Relaxed structures: Mg3ZnSi2O8

In Mg3ZnSi2O8, every Si atom was replaced by Ge or Sn. Each began in the structure of Mg3ZnSi2O8, and the atoms and the lattice relaxed within its symmetry.

Mg3ZnSi2O8 (P-3m1), relaxed in r2SCAN (our DFT code):
{"group": "P-3m1", "cell": {"a": 5.934, "c": 4.783}, "sites": [["Mg", "3f", 0, 0.5, 0.5], ["O", "2d", "1/3", "2/3", 0.266], ["O", "6i", 0.1886, 0.3772, 0.7768], ["Si", "2d", "1/3", "2/3", 0.9288], ["Zn", "1a", 0, 0, 0]]}

Mg3ZnSi2O8 (P-3m1), relaxed in rev-vdW-DF2 (VASP):
{"group": "P-3m1", "cell": {"a": 5.964, "c": 4.812}, "sites": [["Mg", "3f", 0, 0.5, 0.5], ["O", "2d", "1/3", "2/3", 0.2677], ["O", "6i", 0.1883, 0.3766, 0.7757], ["Si", "2d", "1/3", "2/3", 0.9298], ["Zn", "1a", 0, 0, 0]]}

Mg3ZnSi2O8 (P-3m1), relaxed in r2SCAN+rVV10 (our DFT code):
{"group": "P-3m1", "cell": {"a": 5.911, "c": 4.776}, "sites": [["Mg", "3f", 0, 0.5, 0.5], ["O", "2d", "1/3", "2/3", 0.2665], ["O", "6i", 0.1881, 0.3762, 0.7767], ["Si", "2d", "1/3", "2/3", 0.9291], ["Zn", "1a", 0, 0, 0]]}

Mg3ZnGe2O8 (P-3m1), relaxed in r2SCAN (our DFT code):
{"group": "P-3m1", "cell": {"a": 5.989, "c": 4.948}, "sites": [["Ge", "2d", "1/3", "2/3", 0.9387], ["Mg", "3f", 0, 0.5, 0.5], ["O", "2d", "1/3", "2/3", 0.2884], ["O", "6i", 0.182, 0.364, 0.7688], ["Zn", "1a", 0, 0, 0]]}

Mg3ZnGe2O8 (P-3m1), relaxed in rev-vdW-DF2 (VASP):
{"group": "P-3m1", "cell": {"a": 6.03, "c": 5.009}, "sites": [["Ge", "2d", "1/3", "2/3", 0.9408], ["Mg", "3f", 0, 0.5, 0.5], ["O", "2d", "1/3", "2/3", 0.2942], ["O", "6i", 0.1806, 0.3611, 0.7659], ["Zn", "1a", 0, 0, 0]]}

Mg3ZnGe2O8 (P-3m1), relaxed in r2SCAN+rVV10 (our DFT code):
{"group": "P-3m1", "cell": {"a": 5.964, "c": 4.94}, "sites": [["Ge", "2d", "1/3", "2/3", 0.9389], ["Mg", "3f", 0, 0.5, 0.5], ["O", "2d", "1/3", "2/3", 0.2888], ["O", "6i", 0.1815, 0.363, 0.7687], ["Zn", "1a", 0, 0, 0]]}

Mg3ZnSn2O8 (P-3m1), unstable to distortion according to a learned potential, relaxed in PBEsol (our DFT code):
{"group": "P-3m1", "cell": {"a": 6.072, "c": 5.271}, "sites": [["Mg", "3f", 0, 0.5, 0.5], ["O", "2d", "1/3", "2/3", 0.3268], ["O", "6i", 0.1732, 0.3464, 0.7634], ["Sn", "2d", "1/3", "2/3", 0.9608], ["Zn", "1a", 0, 0, 0]]}

Mg3ZnSn2O8 (P-3m1), unstable to distortion according to a learned potential, relaxed in r2SCAN+rVV10 (our DFT code):
{"group": "P-3m1", "cell": {"a": 6.045, "c": 5.254}, "sites": [["Mg", "3f", 0, 0.5, 0.5], ["O", "2d", "1/3", "2/3", 0.326], ["O", "6i", 0.1734, 0.3467, 0.763], ["Sn", "2d", "1/3", "2/3", 0.9605], ["Zn", "1a", 0, 0, 0]]}

Mg3ZnGe2O8 (P-3m1), held on the lattice of Mg3ZnSi2O8, relaxed in r2SCAN (our DFT code):
{"group": "P-3m1", "cell": {"a": 5.934, "c": 4.782}, "sites": [["Ge", "2d", "1/3", "2/3", 0.9376], ["Mg", "3f", 0, 0.5, 0.5], ["O", "2d", "1/3", "2/3", 0.2941], ["O", "6i", 0.1804, 0.3608, 0.7676], ["Zn", "1a", 0, 0, 0]]}

Mg3ZnGe2O8 (P-3m1), held on the lattice of Mg3ZnSi2O8, relaxed in PBEsol (our DFT code):
{"group": "P-3m1", "cell": {"a": 5.935, "c": 4.797}, "sites": [["Ge", "2d", "1/3", "2/3", 0.9387], ["Mg", "3f", 0, 0.5, 0.5], ["O", "2d", "1/3", "2/3", 0.2959], ["O", "6i", 0.1797, 0.3594, 0.7677], ["Zn", "1a", 0, 0, 0]]}

Mg3ZnGe2O8 (P-3m1), held on the lattice of Mg3ZnSi2O8, relaxed in r2SCAN+rVV10 (our DFT code):
{"group": "P-3m1", "cell": {"a": 5.911, "c": 4.776}, "sites": [["Ge", "2d", "1/3", "2/3", 0.9377], ["Mg", "3f", 0, 0.5, 0.5], ["O", "2d", "1/3", "2/3", 0.2943], ["O", "6i", 0.1799, 0.3598, 0.7673], ["Zn", "1a", 0, 0, 0]]}
